Relaxed structures: Cd4Zn2S5Te

One point defect at a time was put into Cd4Zn2S5Te: Cd vacancy (site 1 of 4); Cd vacancy (site 2 of 4); Te-on-Cd antisite (site 3 of 4). The perfect cell has 24 atoms. Its lattice was held, and the atoms relaxed.

Cd4Zn2S5Te (Cm), relaxed in r2SCAN:
{"group": "Cm", "cell": {"a": 21.416, "b": 4.09, "c": 6.769, "beta": 90.26}, "sites": [["Cd", "2a", 0.0554, 0.5, 0.5085], ["Cd", "2a", 0.2217, 0, 0.5044], ["Cd", "2a", 0.2679, 0.5, 0.0104], ["Cd", "2a", 0.4564, 0, 0.0164], ["S", "2a", 0.0667, 0.5, 0.8884], ["S", "2a", 0.1103, 0, 0.3575], ["S", "2a", 0.2113, 0, 0.8807], ["S", "2a", 0.282, 0.5, 0.3826], ["S", "2a", 0.4412, 0, 0.386], ["Te", "2a", 0.3872, 0.5, 0.8527], ["Zn", "2a", 0.1109, 0, 0.0075], ["Zn", "2a", 0.389, 0.5, 0.467]]}

Cd4Zn2S5Te (started in Cm), relaxed in PBEsol (doubtful: it relaxed to a cell whose proportions differ from the given one's by over 8%):
24
Lattice="-0.0152 -4.0533 6.7101 0.0156 -4.0534 -6.7102 10.6199 2.0262 -0.0246" pbc="T T T"
Te 2.414 -4.053 -5.725
Cd 9.448 -4.054 -3.436
Cd 5.919 -2.027 -3.4
Zn 2.363 -4.054 -3.13
S 1.247 -6.08 -2.592
S 4.64 -4.054 -2.578
S 1.247 -2.027 -2.592
S 8.281 -2.027 -2.426
Cd 0.928 -6.08 -0.11
Zn 8.269 -6.081 -0.073
Cd 4.931 -4.053 -0.083
Cd 0.927 -2.027 -0.11
Zn 8.269 -2.027 -0.073
Cd 4.931 0 -0.082
S 9.205 -4.054 0.729
S 9.205 -0.001 0.729
S 6.128 -6.08 0.786
S 6.128 -2.027 0.787
Te 2.398 -4.053 0.985
Cd 9.433 -4.054 3.274
Cd 5.904 -2.027 3.31
Zn 2.348 -4.053 3.581
S 4.625 -4.053 4.132
S 8.265 -2.027 4.285

A neutral Cd vacancy (site 1 of 4) in Cd4Zn2S5Te (Cm), 24-atom cell, spin-polarized, relaxed in r2SCAN:
23
Lattice="-0.0156 -4.0897 6.769 0.0156 -4.0897 -6.769 10.708 2.0448 -0.0249" pbc="T T T"
Te 2.384 -4.022 -5.789
Cd 6.097 -2.048 -3.385
Zn 2.435 -4.137 -3.101
S 1.326 -6.134 -2.695
S 4.727 -4.078 -2.617
S 1.335 -2.045 -2.604
S 8.411 -2.065 -2.401
Cd 0.728 -6.134 -0.315
Zn 8.294 -6.158 -0.094
Cd 4.965 -4.092 -0.097
Cd 0.842 -2.046 -0.116
Zn 8.284 -2.023 -0.082
Cd 4.977 0.002 -0.091
S 9.225 -0.001 0.658
S 6.143 -6.129 0.811
S 9.219 -4.09 0.777
S 6.127 -2.051 0.82
Te 2.365 -4.159 0.984
Cd 9.516 -4.085 3.37
Cd 6.059 -2.044 3.4
Zn 2.42 -4.042 3.672
S 4.711 -4.103 4.157
S 8.387 -2.018 4.357

A neutral Cd vacancy (site 1 of 4) in Cd4Zn2S5Te (Cm), 24-atom cell, spin-polarized, relaxed in PBEsol (doubtful: it relaxed to a cell whose proportions differ from the given one's by over 8%):
23
Lattice="-0.0152 -4.0533 6.7101 0.0156 -4.0534 -6.7102 10.6199 2.0262 -0.0246" pbc="T T T"
Te 2.361 -3.994 -5.738
Cd 6.062 -2.032 -3.352
Zn 2.409 -4.096 -3.065
S 1.294 -6.081 -2.673
S 4.691 -4.042 -2.596
S 1.304 -2.026 -2.59
S 8.36 -2.077 -2.405
Cd 0.72 -6.079 -0.3
Zn 8.245 -6.144 -0.113
Cd 4.934 -4.055 -0.097
Cd 0.8 -2.032 -0.127
Zn 8.235 -1.962 -0.105
Cd 4.932 0.002 -0.09
S 9.159 0 0.748
S 6.098 -6.078 0.803
S 9.13 -4.052 0.76
S 6.083 -2.029 0.811
Te 2.35 -4.116 0.975
Cd 9.396 -4.051 3.337
Cd 6.025 -2.023 3.372
Zn 2.4 -4.01 3.65
S 4.681 -4.066 4.118
S 8.335 -1.975 4.299

A neutral Cd vacancy (site 2 of 4) in Cd4Zn2S5Te (Cm), 24-atom cell, spin-polarized, relaxed in r2SCAN:
23
Lattice="-0.0156 -4.0897 6.769 0.0156 -4.0897 -6.769 10.708 2.0448 -0.0249" pbc="T T T"
Te 2.48 -4.107 -5.786
Cd 9.424 -4.038 -3.428
Zn 2.424 -4.105 -3.094
S 1.261 -2.039 -2.656
S 1.236 -6.137 -2.637
S 4.661 -4.057 -2.621
S 8.36 -2.042 -2.38
Cd 5.111 -4.13 -0.169
Cd 0.878 -2.048 -0.171
Cd 5.111 0.039 -0.157
Cd 0.898 -6.135 -0.141
Zn 8.257 -6.135 -0.087
Zn 8.35 -2.048 -0.084
S 6.179 -6.133 0.846
S 9.289 -4.106 0.752
S 6.184 -2.047 0.811
S 9.284 0.012 0.751
Te 2.467 -4.075 0.98
Cd 9.427 -4.142 3.341
Cd 5.887 -2.042 3.368
Zn 2.411 -4.071 3.669
S 4.644 -4.114 4.158
S 8.313 -2.048 4.318

A neutral Cd vacancy (site 2 of 4) in Cd4Zn2S5Te (Cm), 24-atom cell, spin-polarized, relaxed in PBEsol (doubtful: it relaxed to a cell whose proportions differ from the given one's by over 8%):
23
Lattice="-0.0152 -4.0533 6.7101 0.0156 -4.0534 -6.7102 10.6199 2.0262 -0.0246" pbc="T T T"
Te 2.474 -4.073 -5.729
Cd 9.35 -3.998 -3.39
Zn 2.408 -4.07 -3.052
S 1.223 -6.083 -2.606
S 4.641 -3.992 -2.613
S 1.244 -2.02 -2.638
S 8.254 -2.026 -2.376
Cd 5.071 -4.102 -0.181
Cd 0.873 -2.025 -0.169
Cd 5.069 0.05 -0.173
Cd 0.9 -6.076 -0.124
Zn 8.187 -6.084 -0.094
Zn 8.286 -2.031 -0.089
S 9.212 -4.073 0.748
S 9.208 0.012 0.75
S 6.124 -2.028 0.801
S 6.124 -6.078 0.862
Te 2.462 -4.028 0.978
Cd 9.345 -4.112 3.317
Cd 5.816 -2.027 3.341
Zn 2.4 -4.032 3.654
S 4.629 -4.115 4.103
S 8.231 -2.031 4.267

A neutral Te-on-Cd antisite (site 3 of 4) in Cd4Zn2S5Te (Cm), 24-atom cell, relaxed in r2SCAN:
24
Lattice="-0.0156 -4.0897 6.769 0.0156 -4.0897 -6.769 10.708 2.0448 -0.0249" pbc="T T T"
Te 2.273 -4.096 -5.774
Cd 9.481 -4.084 -3.431
Cd 5.93 -1.949 -3.41
Zn 2.236 -4.102 -3.169
S 4.59 -4.089 -2.881
S 1.18 -6.115 -2.528
S 1.214 -2.073 -2.532
S 8.316 -2.01 -2.451
Te 5.659 -4.082 -0.475
Zn 8.432 -6.168 -0.098
Zn 8.402 -2 -0.091
Cd 0.901 -5.997 -0.014
Cd 0.979 -2.224 -0.024
Cd 4.789 0.022 -0.021
S 9.22 -4.083 0.746
S 6.27 -6.239 0.821
S 6.248 -1.919 0.823
S 9.315 0.002 0.767
Te 2.529 -4.135 1.087
Cd 9.53 -4.088 3.296
Cd 5.927 -2.13 3.362
Zn 2.199 -4.083 3.606
S 4.57 -4.08 4.231
S 8.313 -2.072 4.316

A neutral Te-on-Cd antisite (site 3 of 4) in Cd4Zn2S5Te (Cm), 24-atom cell, relaxed in PBEsol (doubtful: it relaxed to a cell whose proportions differ from the given one's by over 8%):
24
Lattice="-0.0152 -4.0533 6.7101 0.0156 -4.0534 -6.7102 10.6199 2.0262 -0.0246" pbc="T T T"
Te 2.243 -4.054 -5.736
Cd 9.39 -4.047 -3.401
Cd 5.869 -1.926 -3.379
Zn 2.203 -4.064 -3.148
S 4.545 -4.054 -2.882
S 1.155 -6.058 -2.502
S 1.191 -2.052 -2.506
S 8.233 -1.996 -2.433
Te 5.627 -4.053 -0.496
Zn 8.376 -6.114 -0.097
Zn 8.33 -1.985 -0.09
Cd 0.901 -5.908 -0.005
Cd 0.99 -2.231 -0.014
Cd 4.753 0.024 -0.01
S 9.152 -4.043 0.744
S 6.229 -6.192 0.821
S 6.189 -1.906 0.819
S 9.254 -0.006 0.762
Te 2.591 -4.1 1.075
Cd 9.438 -4.054 3.274
Cd 5.869 -2.118 3.334
Zn 2.168 -4.043 3.576
S 4.52 -4.044 4.204
S 8.233 -2.051 4.276
